Relaxed structures: Lu6ZnSnC2

In Lu6ZnSnC2, every Sn atom was replaced by Ge, In or Pb. Each began in the structure of Lu6ZnSnC2, and the atoms and the lattice relaxed within its symmetry.

Lu6ZnGeC2 (P4/mmm), held on the lattice of Lu6ZnSnC2, relaxed in PBEsol (VASP):
{"group": "P4/mmm", "cell": {"a": 4.683, "c": 9.384}, "sites": [["C", "2h", 0.5, 0.5, 0.2532], ["Ge", "1b", 0, 0, 0.5], ["Lu", "1c", 0.5, 0.5, 0], ["Lu", "1d", 0.5, 0.5, 0.5], ["Lu", "4i", 0, 0.5, 0.2465], ["Zn", "1a", 0, 0, 0]]}
